Relaxed structures: Mg2Sn2GeO8

One point defect at a time was put into Mg2Sn2GeO8: O vacancy (next to 3 Mg and 1 Sn); O vacancy (next to 1 Ge). The perfect cell has 26 atoms. Its lattice was held, and the atoms relaxed.

A neutral O vacancy (next to 3 Mg and 1 Sn) in Mg2Sn2GeO8 (C2/m), 26-atom cell, relaxed in HSE06:
25
Lattice="-5.8393 1.5462 -0.0334 0 6.1848 0 -0.7162 -1.5462 -8.4249" pbc="T T T"
O -1.936 -0.001 -8.157
O -1.961 3.091 -8.162
O -0.59 1.561 -6.554
O -0.57 4.619 -6.551
Sn -2.244 -0.012 -6.186
Sn -2.277 3.101 -6.165
O -3.489 1.527 -5.989
O -3.519 4.655 -6.037
Mg -5.354 1.639 -5.334
Mg -5.371 4.557 -5.344
O -1.378 -0.055 -4.405
O -1.377 3.146 -4.408
O -5.012 3.101 -4.047
Mg -1.188 1.554 -3.122
Mg -1.28 4.626 -3.031
Sn -4.286 6.188 -2.608
O -3.015 1.559 -2.341
O -3.045 4.627 -2.268
Sn -4.264 3.08 -2.214
O -0.207 0.095 -1.872
O -0.226 3.002 -1.873
O -4.698 6.184 -0.414
O -4.635 3.095 -0.222
Ge -5.835 7.709 -0.072
Ge -0.009 3.114 -0.05

A neutral O vacancy (next to 3 Mg and 1 Sn) in Mg2Sn2GeO8 (C2/m), 26-atom cell, relaxed in PBEsol:
25
Lattice="-5.8609 1.5509 -0.0218 0 6.2037 0 -0.7019 -1.5509 -8.4176" pbc="T T T"
O -1.939 -0.005 -8.17
O -1.965 3.105 -8.167
O -0.579 1.565 -6.536
O -6.404 6.188 -6.548
Sn -2.245 -0.013 -6.181
Sn -2.288 3.11 -6.154
O -3.507 1.527 -5.985
O -3.54 4.672 -6.038
Mg -5.373 1.635 -5.33
Mg -5.391 4.581 -5.338
O -1.375 -0.057 -4.386
O -1.376 3.159 -4.389
O -5.023 3.112 -4.046
Mg -1.182 1.558 -3.119
Mg -1.28 4.644 -3.011
Sn -4.297 6.206 -2.611
O -3.004 1.556 -2.317
Sn -4.26 3.087 -2.208
O -3.041 4.647 -2.229
O -0.204 0.085 -1.889
O -0.226 3.022 -1.89
O -4.698 6.203 -0.39
O -4.636 3.104 -0.2
Ge -0.004 3.126 -0.052
Ge -5.851 7.731 -0.061

A neutral O vacancy (next to 3 Mg and 1 Sn) in Mg2Sn2GeO8 (C2/m), 26-atom cell, relaxed in r2SCAN:
25
Lattice="-5.8323 1.5474 -0.0175 0 6.1895 0 -0.6924 -1.5474 -8.413" pbc="T T T"
O -1.92 -0.003 -8.161
O -1.945 3.096 -8.162
O -0.575 1.562 -6.537
O -0.547 4.624 -6.53
Sn -2.235 -0.012 -6.182
Sn -2.273 3.103 -6.157
O -3.488 1.526 -5.987
O -3.52 4.66 -6.037
Mg -5.342 1.637 -5.317
Mg -5.359 4.564 -5.325
O -1.375 -0.054 -4.389
O -1.374 3.149 -4.391
O -4.99 3.103 -4.033
Mg -1.175 1.555 -3.116
Mg -1.266 4.632 -3.015
Sn -4.265 6.192 -2.605
O -2.987 1.556 -2.313
Sn -4.24 3.081 -2.193
O -3.021 4.634 -2.234
O -0.197 0.092 -1.877
O -0.217 3.008 -1.878
O -4.676 6.189 -0.389
O -4.614 3.097 -0.193
Ge -5.836 4.666 -0.067
Ge -5.822 7.713 -0.056

A neutral O vacancy (next to 1 Ge) in Mg2Sn2GeO8 (C2/m), 26-atom cell, relaxed in HSE06:
25
Lattice="-5.8393 1.5462 -0.0334 0 6.1848 0 -0.7162 -1.5462 -8.4249" pbc="T T T"
O -1.995 2.966 -8.265
Ge -6.503 6.16 -8.324
O -2 0.125 -8.244
O -0.636 1.547 -6.538
Sn -2.348 0.036 -6.275
Sn -2.338 3.071 -6.298
O -3.583 1.558 -6.068
O -3.551 4.643 -6.136
Mg -5.329 1.613 -5.17
Mg -5.297 4.576 -5.172
O -1.459 -0.034 -4.512
O -1.45 3.138 -4.54
O -5.071 6.193 -4.054
O -5.076 3.086 -3.963
Mg -1.217 1.572 -3.244
Mg -1.215 4.626 -3.24
O -3.012 1.536 -2.384
O -3.019 4.64 -2.41
Sn -4.245 3.089 -2.175
Sn -4.274 6.178 -2.23
O -5.914 4.642 -1.941
O -5.836 1.538 -1.806
O -4.595 3.177 -0.196
O -4.59 6.092 -0.221
Ge -0.017 3.087 -0.01

A neutral O vacancy (next to 1 Ge) in Mg2Sn2GeO8 (C2/m), 26-atom cell, relaxed in PBEsol:
25
Lattice="-5.8609 1.5509 -0.0218 0 6.2037 0 -0.7019 -1.5509 -8.4176" pbc="T T T"
O -1.999 0.113 -8.25
O -2 2.981 -8.271
Ge -6.537 6.186 -8.318
O -0.612 1.552 -6.521
Sn -2.353 0.03 -6.258
Sn -2.342 3.087 -6.28
O -3.598 1.562 -6.078
O -3.581 4.657 -6.146
Mg -5.346 1.619 -5.173
Mg -5.32 4.587 -5.171
O -1.454 -0.032 -4.487
O -1.447 3.143 -4.511
O -5.077 6.212 -4.058
O -5.074 3.095 -3.96
Mg -1.194 1.57 -3.213
Mg -1.196 4.644 -3.214
O -2.995 1.539 -2.354
O -3.003 4.657 -2.381
Sn -4.239 3.098 -2.165
Sn -4.274 6.199 -2.225
O -5.94 4.656 -1.94
O -5.878 1.545 -1.823
O -4.603 3.178 -0.17
O -4.6 6.12 -0.199
Ge -0.014 3.099 -0.01

A neutral O vacancy (next to 1 Ge) in Mg2Sn2GeO8 (C2/m), 26-atom cell, relaxed in r2SCAN:
25
Lattice="-5.8323 1.5474 -0.0175 0 6.1895 0 -0.6924 -1.5474 -8.413" pbc="T T T"
O -1.983 2.969 -8.265
Ge -6.486 6.168 -8.298
O -1.985 0.122 -8.245
O -0.613 1.549 -6.524
Sn -2.338 0.032 -6.262
Sn -2.328 3.079 -6.286
O -3.577 1.559 -6.069
O -3.556 4.647 -6.135
Mg -5.314 1.617 -5.159
Mg -5.288 4.576 -5.159
O -1.45 -0.031 -4.491
O -1.443 3.136 -4.517
O -5.047 6.198 -4.046
O -5.045 3.087 -3.95
Mg -1.192 1.569 -3.219
Mg -1.194 4.631 -3.222
O -2.981 1.536 -2.355
O -2.989 4.646 -2.382
Sn -4.217 3.091 -2.155
Sn -4.251 6.184 -2.215
O -5.903 4.645 -1.929
O -5.835 1.541 -1.801
O -4.581 3.178 -0.17
O -4.578 6.1 -0.198
Ge -0.016 3.091 -0.011
